Relaxed structures: InF3

Biaxial strain was applied to InF3 in the (110) plane. Positive strain is tensile. The atoms and the rest of the lattice relaxed, so that the only stress is the imposed one.

InF3 (Pm-3m), -1% biaxial strain in the (110) plane, relaxed in PBE (VASP):
{"group": "Cmmm", "cell": {"a": 5.871, "b": 5.987, "c": 4.151}, "sites": [["F", "2d", 0, 0, 0.5], ["F", "4e", 0.25, 0.25, 0], ["In", "2a", 0, 0, 0]]}

InF3 (Pm-3m), -2% biaxial strain in the (110) plane, relaxed in PBE (VASP):
{"group": "Cmmm", "cell": {"a": 5.811, "b": 6.043, "c": 4.109}, "sites": [["F", "2d", 0, 0, 0.5], ["F", "4e", 0.25, 0.25, 0], ["In", "2a", 0, 0, 0]]}

InF3 (Pm-3m), -3% biaxial strain in the (110) plane, relaxed in PBE (VASP):
{"group": "Cmmm", "cell": {"a": 5.752, "b": 6.101, "c": 4.067}, "sites": [["F", "2d", 0, 0, 0.5], ["F", "4e", 0.25, 0.25, 0], ["In", "2a", 0, 0, 0]]}

InF3 (Pm-3m), -3% biaxial strain in the (110) plane, other dimensions held, relaxed in PBE (VASP):
{"group": "Cmmm", "cell": {"a": 5.752, "b": 5.93, "c": 4.067}, "sites": [["F", "2d", 0, 0, 0.5], ["F", "4e", 0.25, 0.25, 0], ["In", "2a", 0, 0, 0]]}
